Relaxed structures: YRu3AlSi

In YRu3AlSi, every Ru atom was replaced by Fe, Co or Os. Each began in the structure of YRu3AlSi, and the atoms and the lattice relaxed within its symmetry.

YFe3AlSi (P63/mmc), held on the lattice of YRu3AlSi, spin-polarized, relaxed in PBE (VASP):
{"group": "P6_3/mmc", "cell": {"a": 5.529, "c": 7.529}, "sites": [["Al", "2c", "1/3", "2/3", 0.25], ["Fe", "6g", 0, 0.5, 0], ["Si", "2d", "1/3", "2/3", 0.75], ["Y", "2b", 0, 0, 0.25]]}
